Monoclinic BaSr3CaO5 from first principles

BaSr3CaO5 was derived from Sr4CaO5 (I4/m) by replacing 25% of the Sr by Ba in an ordered pattern.

How was it computed?
The geometry is from r2SCAN (500 eV cutoff) under symmetry constraints. Values from the hybrid HSE06 and PBEsol follow a separate relaxation.

Computing times, on virtual CPUs of a shared AMD EPYC server
Method | k-points | One run
r2SCAN | 5×5×5 | 92 s on 1 CPU
PBEsol | 5×5×5 | 57 s on 1 CPU
HSE06 | 3×3×3 | 78 s on 1 CPU
HSEsol+SOC | 3×3×3 | 4.9 min on 4 CPUs
One run is the wall time to compute the 10-atom cell from scratch, at fixed geometry with those k-points, plus any analysis of its bands, orbitals and charges, which differs between methods. Semilocal runs correct the energies, forces and stresses of HSE06 and HSEsol+SOC for a coarse k-mesh, and a single run's time leaves them out.

A static permittivity above about 25 can be sensitive to the pseudopotential for Ba. Programs then differ by 10 to 40%, and two that agree can share an error. The HSE06 k-mesh is coarse, which can put its gap about 0.05 eV off.

Where are the atoms?
data_BaSr3CaO5
_symmetry_space_group_name_H-M 'Cm'
_symmetry_Int_Tables_number 8
_cell_length_a 11.523
_cell_length_b 5.191
_cell_length_c 8.169
_cell_angle_alpha 90
_cell_angle_beta 134.8
_cell_angle_gamma 90
loop_
_atom_site_label
_atom_site_fract_x
_atom_site_fract_y
_atom_site_fract_z
O1 0.4948 0 0.984
O2 0.2782 0 0.1882
O3 0.7172 0 0.8229
O4 0.9144 0 0.6182
O5 0.095 0 0.3827
Ca1 0.0008 0 0.9987
Ba1 0.5999 0 0.3998
Sr1 0.4007 0 0.6022
Sr2 0.795 0 0.1952
Sr3 0.2039 0 0.8082

What does the calculation predict?
Property | r2SCAN | HSE06 | PBEsol
Band gap (eV) | 3.11 | 4.11 | 2.50
Formation energy (eV/atom) | −2.935 | −2.722 | −2.771
Volume per atom (Å³) | 17.34 | 17.29 | 16.95
Mean static permittivity | 48.2 | n/a | n/a
Bulk modulus (GPa) | n/a | 90 | 91

In r2SCAN the gap is direct; the valence edge is mainly O p.

What is known of its stability?
At 0 K, r2SCAN finds no imaginary vibration at the zone centre.